Crystal record: W2Mo4AlGa (Pmmm)

This crystal was modelled from WMo2Al (P42/mmc) by replacing 50% of the Al by Ga in an ordered pattern.

Structure relaxed by r2SCAN in our DFT code. Relaxed separately: the hybrid HSE06 (our DFT code), the machine-learned potential PET-OMAD-S and vdW-DF2 (VASP).

Computing times, on virtual CPUs of a shared AMD EPYC server
Method | k-points | One run
r2SCAN (our DFT code) | 7×7×7 | 55 s on 1 CPU
vdW-DF2 (VASP) | 7×7×7 | not given
LAK (VASP) | 7×7×7 | not given
HSE06 (our DFT code) | 6×6×6 | 89 s on 4 CPUs
PET-OMAD-S | n/a | under 1 s on 1 CPU
One run is the wall time to compute the 8-atom cell from scratch, at fixed geometry with those k-points, plus any analysis of its bands, orbitals and charges, which differs between methods.

HSE06 tends to make a metal's bands too wide and its moments too large, so a GGA is often nearer to measurement. vdW-DF2 is the second nonlocal van der Waals functional, made for molecules. The density of states is a broadened average over interpolated bands, and can be 20% or more from the value at the Fermi level itself. The k-mesh alone can make changes of about 3% in the density of states, so its trend here is hardly resolved.

data_W2Mo4AlGa
_symmetry_space_group_name_H-M 'Pmmm'
_symmetry_Int_Tables_number 47
_cell_length_a 4.928
_cell_length_b 4.931
_cell_length_c 4.993
_cell_angle_alpha 90
_cell_angle_beta 90
_cell_angle_gamma 90
loop_
_atom_site_label
_atom_site_fract_x
_atom_site_fract_y
_atom_site_fract_z
Ga1 0.5 0 0
Al1 0 0.5 0.5
Mo1 0.5 0.2499 0.5
Mo2 0.2495 0.5 0
W1 0 0 0.2503

Property | r2SCAN | HSE06 | PET-OMAD-S | vdW-DF2
Formation energy (eV/atom) | −0.159 | −0.139 | −0.140 | −0.068
Volume per atom (Å³) | 15.17 | 15.02 | 14.96 | 16.34
Bulk modulus (GPa) | 251 | 260 | 238 | n/a
Density of states within 0.4 eV of E_F (states/eV per atom) | 0.40 | 0.36 | n/a | 0.48
Shear modulus (GPa) | 136 | 141 | 128 | n/a
Debye temperature from elasticity (K) | 458 | 466 | 443 | n/a

It has no band gap in r2SCAN, and the states at the Fermi level are mainly Mo d and W d. It has none in HSE06 either.

At 0 K, PBEsol in our DFT code finds no imaginary vibration at the zone centre.